Relaxed structures: HfSnO4

Biaxial strain was applied to HfSnO4 in the (010) plane. Positive strain is tensile. Indices refer to the conventional cell of the ordered crystal (P21/m). The atoms and the rest of the lattice relaxed, so that the only stress is the imposed one.

HfSnO4 (P21/m), relaxed in PBEsol (VASP):
{"group": "P2_1/m", "cell": {"a": 5.437, "b": 3.445, "c": 7.529, "beta": 101.25}, "sites": [["Hf", "2e", 0.2648, 0.25, 0.8429], ["O", "2e", 0.078, 0.75, 0.3627], ["O", "2e", 0.0835, 0.75, 0.8704], ["O", "2e", 0.4288, 0.25, 0.6171], ["O", "2e", 0.436, 0.25, 0.1192], ["Sn", "2e", 0.271, 0.25, 0.3423]]}

HfSnO4 (P21/m), -1% biaxial strain in the (010) plane, relaxed in PBEsol (VASP):
{"group": "P2_1/m", "cell": {"a": 5.382, "b": 3.473, "c": 7.453, "beta": 101.25}, "sites": [["Hf", "2e", 0.2637, 0.25, 0.8433], ["O", "2e", 0.077, 0.75, 0.3647], ["O", "2e", 0.0813, 0.75, 0.8707], ["O", "2e", 0.4304, 0.25, 0.6175], ["O", "2e", 0.4379, 0.25, 0.1201], ["Sn", "2e", 0.2684, 0.25, 0.343]]}

HfSnO4 (P21/m), -0.5% biaxial strain in the (010) plane, relaxed in PBEsol (VASP):
{"group": "P2_1/m", "cell": {"a": 5.409, "b": 3.459, "c": 7.491, "beta": 101.25}, "sites": [["Hf", "2e", 0.2642, 0.25, 0.8431], ["O", "2e", 0.0774, 0.75, 0.3637], ["O", "2e", 0.0823, 0.75, 0.8705], ["O", "2e", 0.4295, 0.25, 0.6173], ["O", "2e", 0.4369, 0.25, 0.1196], ["Sn", "2e", 0.2697, 0.25, 0.3427]]}

HfSnO4 (P21/m), +0.5% biaxial strain in the (010) plane, relaxed in PBEsol (VASP):
{"group": "P2_1/m", "cell": {"a": 5.464, "b": 3.432, "c": 7.566, "beta": 101.25}, "sites": [["Hf", "2e", 0.2653, 0.25, 0.8429], ["O", "2e", 0.0785, 0.75, 0.3617], ["O", "2e", 0.0846, 0.75, 0.8704], ["O", "2e", 0.4281, 0.25, 0.6169], ["O", "2e", 0.4351, 0.25, 0.1188], ["Sn", "2e", 0.2724, 0.25, 0.3421]]}

HfSnO4 (P21/m), +1% biaxial strain in the (010) plane, relaxed in PBEsol (VASP):
{"group": "P2_1/m", "cell": {"a": 5.491, "b": 3.419, "c": 7.604, "beta": 101.25}, "sites": [["Hf", "2e", 0.2659, 0.25, 0.8429], ["O", "2e", 0.0792, 0.75, 0.3607], ["O", "2e", 0.0858, 0.75, 0.8706], ["O", "2e", 0.4275, 0.25, 0.6168], ["O", "2e", 0.4344, 0.25, 0.1185], ["Sn", "2e", 0.2739, 0.25, 0.3418]]}

HfSnO4 (P21/m), +1% biaxial strain in the (010) plane, other dimensions held, relaxed in PBEsol (VASP):
{"group": "P2_1/m", "cell": {"a": 5.491, "b": 3.445, "c": 7.604, "beta": 101.25}, "sites": [["Hf", "2e", 0.2655, 0.25, 0.8427], ["O", "2e", 0.0804, 0.75, 0.3592], ["O", "2e", 0.087, 0.75, 0.8692], ["O", "2e", 0.4264, 0.25, 0.6165], ["O", "2e", 0.434, 0.25, 0.1185], ["Sn", "2e", 0.2733, 0.25, 0.3417]]}
